Crystal record: InPtZn (Imma)

InPtZn was built from MgNiZn (Imma; itself made from MgCu2 by substitution) by replacing Ni by Pt, then replacing Mg by In.

Method
Structure relaxed by PBEsol in the program VASP. Relaxed separately: the machine-learned potential PET-OMat-S.

Computing times, on virtual CPUs of a shared server
Method | k-points | One run
PBEsol (VASP) | 10×10×10 | 2.8 min on 2 CPUs
r2SCAN (VASP) | 10×10×10 | 6.7 min on 8 CPUs
PET-OMat-S | n/a | under 1 s on 1 CPU
One run is the wall time to compute the 6-atom cell from scratch, at fixed geometry with those k-points, plus any analysis of its bands, orbitals and charges, which differs between methods.

The density of states is a broadened average over interpolated bands, and can be 20% or more from the value at the Fermi level itself. The k-mesh alone can make changes of about 3% in the density of states, so its trend here is hardly resolved.

Properties
Property | Method and value
Formation energy (eV/atom) | PBEsol gives −0.346, PET-OMat-S gives −0.340
Volume per atom (Å³) | PBEsol gives 16.83, PET-OMat-S gives 17.84
Bulk modulus (GPa) | PET-OMat-S gives 103
Density of states at E_F (states/eV per atom) | PBEsol gives 0.33

It has no band gap in PBEsol.

Stability
At 0 K, PET-OMat-S finds a vibration that is very soft or unstable.

Structure
{"space_group": "Imma (No. 74)", "abc_angstrom": [5.176, 5.46, 7.148], "angles": [90, 90, 90], "sites": [["In", "4e", 0, 0.25, 0.6304], ["Pt", "4a", 0, 0, 0], ["Zn", "4c", 0.25, 0.25, 0.25]]}